Monoclinic Sr2ZnNSb from first principles

The starting structure is a calculated one from the Alexandria database (agm005002480).

PBEsol: plane-wave DFT (VASP), gave the structure
HSE06: hybrid DFT (VASP), at the PBEsol geometry
SevenNet-0: machine-learned potential, relaxed for itself
r2SCAN: meta-GGA DFT (GPAW), at the PBEsol geometry

Computing times, on virtual CPUs of a shared Intel Xeon server
Method | k-points | One run
PBEsol (VASP) | 5×8×4 | not given
r2SCAN (GPAW) | 5×8×4 | 95 min on 8 CPUs
MGGAC (VASP) | 5×8×4 | not given
N12-SX (VASP) | 3×4×2 | not given
HSE06 (VASP) | 3×4×2 | not given
SevenNet-0 | n/a | under 1 s on 1 CPU
One run is the wall time to compute the 10-atom cell from scratch, at fixed geometry with those k-points, plus any analysis of its bands, orbitals and charges, which differs between methods.

Spin-orbit coupling is left out of the properties listed below, though the crystal holds Sb.

The crystal is monoclinic, P21/m (No. 11), with a = 7.051 Å, b = 4.164 Å, c = 8.740 Å, β = 108.4°. Its sites are N 2e (0.166, 1/4, 0.168); Zn 2e (0.450, 1/4, 0.242); Sr 2e (0.189, 3/4, 0.369), 2e (0.804, 1/4, 0.032); Sb 2e (0.318, 1/4, 0.698). Zn has 1 N at 1.90 and 2 Sb at 2.60 Å.

Band gap (eV): PBEsol gives 0.30, HSE06 gives 1.00, r2SCAN gives 0.68
Formation energy (eV/atom): PBEsol gives −0.800, SevenNet-0 gives −0.762
Volume per atom (Å³): PBEsol gives 24.36, SevenNet-0 gives 25.49
Bulk modulus (GPa): SevenNet-0 gives 38
Harmonic-mean electron mass (m_e): PBEsol gives 0.603
Harmonic-mean hole mass (m_e): PBEsol gives 0.18

In PBEsol the gap is indirect; the conduction edge is mainly Sr d and Zn p.

At 0 K, SevenNet-0 finds no imaginary vibration in a supercell of 20 atoms.